Relaxed structures: In2AlPSb2

One point defect at a time was put into In2AlPSb2: In-on-Al antisite; In vacancy (next to 1 P and 3 Sb). The perfect cell has 24 atoms. Its lattice was held, and the atoms relaxed.

In2AlPSb2 (P3m1), relaxed in PBEsol (VASP):
{"group": "P3m1", "cell": {"a": 4.355, "c": 10.797}, "sites": [["Al", "1c", "2/3", "1/3", 0.3148], ["In", "1a", 0, 0, 0.6638], ["In", "1b", "1/3", "2/3", 0.0255], ["P", "1b", "1/3", "2/3", 0.2622], ["Sb", "1a", 0, 0, 0.9222], ["Sb", "1c", "2/3", "1/3", 0.5614]]}

A neutral In-on-Al antisite in In2AlPSb2 (P3m1), 24-atom cell, relaxed in PBEsol (VASP):
{"group": "P3m1", "cell": {"a": 8.709, "c": 10.797}, "sites": [["Al", "3d", 0.0023, 0.5011, 0.6865], ["In", "1a", 0, 0, 0.6825], ["In", "1b", "1/3", "2/3", 0.342], ["In", "1c", "2/3", "1/3", 0.9706], ["In", "3d", 0.1687, 0.3375, 0.9774], ["In", "3d", 0.3384, 0.1692, 0.3328], ["P", "1c", "2/3", "1/3", 0.7355], ["P", "3d", 0.1741, 0.3482, 0.7416], ["Sb", "1a", 0, 0, 0.4238], ["Sb", "1b", "1/3", "2/3", 0.0854], ["Sb", "3d", 0.3352, 0.1676, 0.075], ["Sb", "3d", 0.5007, 0.0014, 0.4402]]}

A neutral In vacancy (next to 1 P and 3 Sb) in In2AlPSb2 (P3m1), 24-atom cell, relaxed in PBEsol (VASP):
{"group": "P3m1", "cell": {"a": 8.709, "c": 10.797}, "sites": [["Al", "1b", "1/3", "2/3", 0.6844], ["Al", "3d", 0.3223, 0.1611, 0.6946], ["In", "1c", "2/3", "1/3", 0.3403], ["In", "3d", 0.0173, 0.5087, 0.9839], ["In", "3d", 0.1654, 0.3308, 0.3194], ["P", "1a", 0, 0, 0.757], ["P", "3d", 0.0016, 0.5008, 0.7426], ["Sb", "1b", "1/3", "2/3", 0.4302], ["Sb", "1c", "2/3", "1/3", 0.0794], ["Sb", "3d", 0.1311, 0.2621, 0.0612], ["Sb", "3d", 0.3255, 0.1627, 0.443]]}
